Relaxed structures: PdSe2

Films of PdSe2 with (001) faces were cut to different thicknesses. Each has the bulk's composition, and bare surfaces. The in-plane lattice was held at the bulk's, and all atoms relaxed.

The (001) surface of PdSe2 (Pa-3), 9.3 Å film, relaxed in PBE (VASP):
18
Lattice="6.2667 0 0 0 6.268 0 0 0 20.6446" pbc="T T F"
Se 4.009 0.754 6.386
Se 0.876 2.38 6.386
Pd 0.093 0.044 7.129
Pd 3.226 3.09 7.129
Se 5.652 3.838 7.639
Se 2.518 5.564 7.639
Se 5.552 0.717 9.675
Se 2.419 2.417 9.675
Pd 3.133 0 10.322
Pd 0 3.134 10.322
Se 3.848 3.851 10.969
Se 0.715 5.551 10.969
Se 3.748 0.704 13.005
Se 0.615 2.43 13.005
Pd 3.041 3.178 13.515
Pd 6.174 6.224 13.515
Se 5.391 3.888 14.258
Se 2.258 5.514 14.258

The (001) surface of PdSe2 (Pa-3), 12.4 Å film, relaxed in PBE (VASP):
24
Lattice="6.2667 0 0 0 6.268 0 0 0 23.7553" pbc="T T F"
Se 3.963 0.758 6.35
Se 0.829 2.376 6.35
Pd 0.046 0.049 7.112
Pd 3.179 3.085 7.112
Se 5.6 3.842 7.599
Se 2.467 5.56 7.599
Se 5.49 0.695 9.625
Se 2.357 2.439 9.625
Pd 3.063 0.001 10.27
Pd 6.196 3.133 10.27
Se 3.772 3.844 10.978
Se 0.638 5.558 10.978
Se 3.772 0.71 12.777
Se 0.638 2.424 12.777
Pd 3.063 3.135 13.485
Pd 6.196 6.267 13.485
Se 5.49 3.829 14.13
Se 2.357 5.573 14.13
Se 5.6 0.708 16.156
Se 2.467 2.426 16.156
Pd 0.046 3.183 16.644
Pd 3.179 6.219 16.644
Se 3.963 3.892 17.405
Se 0.829 5.51 17.405
